Ta2Nb2Ge7Si (Pm)

Ta2Nb2Ge7Si was built from Ta2Mo2Ge7Si (Pm; itself made from MoGe2 by substitution) by replacing Mo by Nb.

Structure relaxed by PBE in the program VASP. Relaxed separately: the machine-learned potential MACE-MPA-0.

Computing times, on virtual CPUs of a shared server
Method | k-points | One run
PBE (VASP) | 5×9×3 | 2.9 min on 4 CPUs
r2SCAN (VASP) | 5×9×3 | 2.7 min on 6 CPUs
MACE-MPA-0 | n/a | under 1 s on 1 CPU
One run is the wall time to compute the 12-atom cell from scratch, at fixed geometry with those k-points, plus any analysis of its bands, orbitals and charges, which differs between methods.

The density of states is a broadened average over interpolated bands, and can be 20% or more from the value at the Fermi level itself.

The crystal is monoclinic (Pm). Its primitive cell in extended XYZ format, in Å:
12
Lattice="-6.5044 0 -0.0112 0 -3.4889 0 0.015 0 8.9933" pbc="T T T"
Si -4.111 0 4.87
Ge -0.497 0 3.343
Ge -5.958 -1.744 5.631
Ge -3.74 0 1.177
Ge -2.741 -1.744 7.823
Ge -2.451 -1.744 4.121
Ge -5.638 -1.744 0.376
Ge -0.827 0 8.59
Nb -4.825 0 7.415
Nb -4.894 -1.744 2.962
Ta -1.642 -1.744 1.554
Ta -1.612 0 6.031

At 0 K, MACE-MPA-0 finds no imaginary vibration in a supercell of 48 atoms.

Property | Method and value
Formation energy (eV/atom) | PBE gives −0.224, MACE-MPA-0 gives −0.249
Volume per atom (Å³) | PBE gives 17.01, MACE-MPA-0 gives 16.86
Bulk modulus (GPa) | MACE-MPA-0 gives 167
Density of states within 0.4 eV of E_F (states/eV per atom) | PBE gives 0.50

It has no band gap in PBE, and the states at the Fermi level are mainly Nb d and Ta d.